Crystal record: V9CrFe2Ga4 (Pm)

The starting structure is that of V9Fe3Ga4 (Pm), with the Fe on one of its sites replaced by Cr.

VASP relaxed the atoms and the lattice in PBE, with PBE PAW potentials (V_pv, Cr_pv, Fe_pv, Ga_d), a 520 eV cutoff, Gaussian smearing of 0.1 eV and 6×6×3 k-points along the computed cell's own vectors. The spins are collinear and spin–orbit coupling is left out, so no moment has an orbital part. An atom's moment is the part within a sphere round it, so the atoms' moments needn't add up to the cell's. In a test, a search of spin orders like the one below ended with antiparallel spins for three in four known antiferromagnets, and with parallel ones for seven in eight ferromagnets.

Computing times, on virtual CPUs of a shared server
Method | k-points | Work | Runs | Total CPU time
PBE (VASP) | 6×6×3 | 1 cell of 16 atoms, relaxed | 5 | 8.7 h
A total includes any relaxation, mostly from another method's geometry, and further runs for band edges, spin states, other properties or references, whose cells and meshes can differ.

The PBE formation energy is against the pure elements, each relaxed by the same method, and has no fitted corrections. In a test on known compounds, such values lay typically 0.05 eV per atom from measured enthalpies, and over 0.18 in one case of ten. It doesn't show whether the crystal is stable against other compounds.

Property | Method and value
Net spin moment of the 16-atom cell | PBE gives 0.00 μB
Formation energy | PBE gives −0.194 eV/atom
Volume | PBE gives 13.04 Å³ per atom

In PBE the state given has no atom with a moment of 0.1 μB or more, and no gap or one of under 0.1 eV. Its spins started with sizes of 2.5 μB on V, 3 μB on Cr and 3 μB on Fe. The crystal was first relaxed from a start with parallel spins, and two other patterns of signs were then tried at that geometry. The first state is the one given. The nearest other had parallel spins, with a net moment of 0.05 μB for this cell, and lay within 1 meV per atom of Cr, Fe or V of it, above or below. So small a difference leaves the true order open. The relaxation kept the symmetry of the atoms and their starting spins. Any distortions of under 0.02 Å were then averaged out.

The crystal is monoclinic, Pm (No. 6), with a = 4.705 Å, b = 4.682 Å, c = 9.473 Å, β = 90.2°. These and the sites are of the conventional cell, and the computed one has 16 atoms.

Element | Site | Position | Spin moment in PBE (μB)
V | 1b | 0.7456, 1/2, 0.4972 | 0.00
V | 2c | 0.0043, 0.2459, 0.7531 | 0.00
V | 2c | 0.9980, 0.2517, 0.2478 | 0.00
V | 1a | 0.4974, 0, 0.8790 | 0.00
V | 1a | 0.4945, 0, 0.3734 | 0.00
V | 1b | 0.2579, 1/2, 0.9989 | 0.00
V | 1b | 0.2510, 1/2, 0.4997 | 0.00
Cr | 1a | 0.4978, 0, 0.6282 | 0.00
Fe | 1a | 0.4992, 0, 0.1249 | 0.00
Fe | 1b | 0.7557, 1/2, 0.9985 | 0.00
Ga | 1b | 0.5043, 1/2, 0.7509 | 0.00
Ga | 1b | 0.5003, 1/2, 0.2449 | 0.00
Ga | 1a | 0.9945, 0, 0.0020 | 0.00
Ga | 1a | 0.9973, 0, 0.5006 | 0.00